Computed properties of WAlC2 (P3m1)

The starting structure is that of WN (P6_3mc), with half of the W replaced by Al and N replaced by C in one ordered arrangement.

Method
Structure relaxed by r2SCAN in our DFT code. Relaxed separately: PBEsol (our DFT code).

Computing times, on virtual CPUs of a shared Intel Xeon (Granite Rapids) server
Method | k-points | One run
r2SCAN (our DFT code) | 14×14×7 | 50 s on 1 CPU
r2SCAN (VASP) | 14×14×7 | not given
PBEsol (our DFT code) | 14×14×7 | 33 s on 1 CPU
revTPSS (VASP) | 14×14×7 | not given
One run is the wall time to compute the 4-atom cell from scratch, at fixed geometry with those k-points, plus any analysis of its bands, orbitals and charges, which differs between methods.

The formation energy's elemental references include diamond-cubic C. The plasma energy is the unscreened one, from the bands' slopes on the Fermi surface, which was sampled on a fine grid of its own, and not on the k-mesh. It is not the plasmon's energy, which is shifted by transitions between bands. Among metals that have been measured, Drude fits to optical data mostly come within 10% of such values for simple and noble metals. They are up to about 40% lower for transition metals and their compounds, and lower still for strongly correlated ones. The mean over directions is a root mean square. Spin-orbit coupling can matter with W: in tests on metals with 5d elements, it lowered the plasma energy by 5% typically and 17% at most. The product ρλ of resistivity and mean free path follows from the Fermi surface alone, which was sampled on a fine grid of its own, and not on the k-mesh. It assumes one mean free path λ for all electrons, and gives neither ρ nor λ by itself. The smaller it is, the less resistivity a thin film's or wire's surfaces add. As a guide to real films it is rough: among metals that have been measured, fits to resistivity against thickness match it for some, and are larger for most, at times tenfold. The mean over directions is a harmonic one. Spin-orbit coupling can matter with W: in tests on W and Pt, it raised ρλ by 10 to 25%.

Structure
{"space_group": "P3m1 (No. 156)", "abc_angstrom": [3.308, 3.308, 5.318], "angles": [90, 90, 120], "sites": [["C", "1b", 0.3333, 0.6667, 0.003], ["C", "1c", 0.6667, 0.3333, 0.4962], ["Al", "1c", 0.6667, 0.3333, 0.8854], ["W", "1b", 0.3333, 0.6667, 0.3653]]}

Properties
Property | r2SCAN | PBEsol
Formation energy (eV/atom) | 0.209 | 0.354
Volume per atom (Å³) | 12.60 | 12.51
Drude plasma energy (mean over directions), in eV | 3.38 | 3.48
Resistivity times mean free path, ρλ (mean over directions), in 10⁻¹⁶ Ω m² | 15.8 | 15.0

It has no band gap in r2SCAN, and the states at the Fermi level are mainly W d.

Stability
At 0 K, PBEsol finds an imaginary vibration in a supercell of 72 atoms, which may only come from too few k-points. In r2SCAN it is unstable against its elements.